Relaxed structures: Sr2N2Cl

In Sr2N2Cl, a fraction x of the Sr atoms was replaced by Ba. Every composition used one cell of 10 atoms with 4 of these sites, and the atoms and the lattice relaxed.

Sr2N2Cl (C2/c), relaxed in r2SCAN-L (VASP):
{"group": "C2/c", "cell": {"a": 14.6, "b": 4.111, "c": 6.778, "beta": 102.38}, "sites": [["Cl", "4e", 0, 0.2668, 0.75], ["N", "8f", 0.2224, 0.3632, 0.5261], ["Sr", "8f", 0.1477, 0.1962, 0.1536]]}

BaSr3N4Cl2 (P1), relaxed in PBEsol (our DFT code):
10
Lattice="2.0367 7.3296 0.0149 -2.0858 7.3435 0.0195 -0.0024 -1.3994 6.6398" pbc="T T T"
N -0.587 10.659 0.16
Ba 1.21 9.197 1.012
Cl -0.923 6.854 1.748
Sr 1.216 4.652 2.323
N -0.595 3.409 3.203
N 0.496 9.917 3.566
Sr -1.313 8.645 4.361
Cl 0.934 6.259 4.892
Sr -1.258 4.02 5.65
N 0.563 2.757 6.455

BaSr3N4Cl2 (P1), relaxed in r2SCAN+D3(BJ)-ATM (our DFT code):
10
Lattice="2.0457 7.4097 -0.0074 -2.0902 7.4224 -0.0015 -0.0051 -1.4343 6.7004" pbc="T T T"
N -0.591 10.769 0.132
Ba 1.208 9.293 1.014
Cl -0.936 6.914 1.744
Sr 1.21 4.695 2.309
N -0.609 3.444 3.216
N 0.507 10.009 3.571
Sr -1.305 8.724 4.394
Cl 0.942 6.314 4.913
Sr -1.251 4.052 5.666
N 0.578 2.777 6.497

BaSr3N4Cl2 (P1), relaxed in HSE06 (our DFT code):
10
Lattice="2.0375 7.485 -0.0464 -2.0984 7.5024 -0.0401 -0.0042 -1.4842 6.7649" pbc="T T T"
N -0.623 10.876 0.087
Ba 1.16 9.399 0.993
Cl -0.98 6.985 1.713
Sr 1.169 4.726 2.28
N -0.621 3.461 3.218
N 0.505 10.102 3.55
Sr -1.282 8.807 4.41
Cl 0.99 6.351 4.931
Sr -1.222 4.051 5.673
N 0.578 2.759 6.537

BaSrN2Cl (P-1), relaxed in PBEsol (our DFT code):
{"group": "P-1", "cell": {"a": 4.17, "b": 6.901, "c": 7.681, "alpha": 101.4, "beta": 105.34, "gamma": 90.15}, "sites": [["Ba", "2i", 0.3411, 0.149, 0.2773], ["Cl", "2i", 0.2857, 0.7228, 0.0112], ["N", "2i", 0.1365, 0.9763, 0.5521], ["N", "2i", 0.4108, 0.4727, 0.5493], ["Sr", "2i", 0.0476, 0.3462, 0.6959]]}

BaSrN2Cl (P-1), relaxed in r2SCAN+D3(BJ)-ATM (our DFT code):
{"group": "P-1", "cell": {"a": 4.182, "b": 6.982, "c": 7.773, "alpha": 101.88, "beta": 105.23, "gamma": 90.06}, "sites": [["Ba", "2i", 0.3439, 0.1519, 0.2774], ["Cl", "2i", 0.283, 0.722, 0.0123], ["N", "2i", 0.1342, 0.9759, 0.553], ["N", "2i", 0.4134, 0.472, 0.5498], ["Sr", "2i", 0.0502, 0.3431, 0.6951]]}

BaSrN2Cl (P-1), relaxed in r2SCAN-L (VASP):
{"group": "P-1", "cell": {"a": 4.213, "b": 6.993, "c": 7.764, "alpha": 78.21, "beta": 74.72, "gamma": 89.98}, "sites": [["Ba", "2i", 0.3446, 0.1508, 0.7223], ["Cl", "2i", 0.2799, 0.722, 0.9888], ["N", "2i", 0.1353, 0.9759, 0.4464], ["N", "2i", 0.4125, 0.4722, 0.4497], ["Sr", "2i", 0.0486, 0.3442, 0.305]]}

BaSrN2Cl (P-1), relaxed in HSE06 (our DFT code):
{"group": "P-1", "cell": {"a": 4.194, "b": 7.031, "c": 7.838, "alpha": 102.14, "beta": 104.95, "gamma": 90.04}, "sites": [["Ba", "2i", 0.3539, 0.1548, 0.2808], ["Cl", "2i", 0.2737, 0.7251, 0.0121], ["N", "2i", 0.1314, 0.9749, 0.552], ["N", "2i", 0.4147, 0.4719, 0.549], ["Sr", "2i", 0.0572, 0.3397, 0.693]]}

Ba3SrN4Cl2 (P1), relaxed in PBEsol (our DFT code):
10
Lattice="2.1082 7.5326 0.0452 -2.1223 7.5366 0.0411 0.008 -1.4139 6.8188" pbc="T T T"
N -0.619 10.87 0.171
Ba 1.242 9.459 1.067
Cl -0.896 7.195 1.857
Ba 1.272 4.826 2.418
N -0.569 3.388 3.294
N 0.591 10.123 3.686
Sr -1.264 8.876 4.503
Cl 0.918 6.61 5.073
Ba -1.279 4.192 5.83
N 0.573 2.737 6.627

Ba3SrN4Cl2 (P1), relaxed in r2SCAN+D3(BJ)-ATM (our DFT code):
10
Lattice="2.1184 7.6386 0.0196 -2.1303 7.6421 0.0159 0.0072 -1.4572 6.8907" pbc="T T T"
N -0.635 11.014 0.138
Ba 1.235 9.588 1.065
Cl -0.914 7.29 1.857
Ba 1.265 4.883 2.404
N -0.577 3.428 3.311
N 0.609 10.247 3.693
Sr -1.256 8.987 4.536
Cl 0.938 6.695 5.096
Ba -1.272 4.231 5.853
N 0.583 2.755 6.678

Ba3SrN4Cl2 (P1), relaxed in HSE06 (our DFT code):
10
Lattice="2.114 7.7096 -0.021 -2.1361 7.716 -0.0224 0.0044 -1.5067 6.9509" pbc="T T T"
N -0.653 11.119 0.094
Ba 1.191 9.684 1.046
Cl -0.959 7.35 1.819
Ba 1.222 4.906 2.374
N -0.6 3.45 3.311
N 0.604 10.335 3.667
Sr -1.225 9.059 4.552
Cl 0.982 6.728 5.108
Ba -1.241 4.222 5.855
N 0.591 2.743 6.712

Ba2N2Cl (C2/c), relaxed in r2SCAN+D3(BJ)-ATM (our DFT code):
{"group": "C2/c", "cell": {"a": 15.505, "b": 4.312, "c": 7.121, "beta": 101.5}, "sites": [["Ba", "8f", 0.1448, 0.2046, 0.1519], ["Cl", "4e", 0, 0.2883, 0.75], ["N", "8f", 0.2259, 0.3576, 0.525]]}
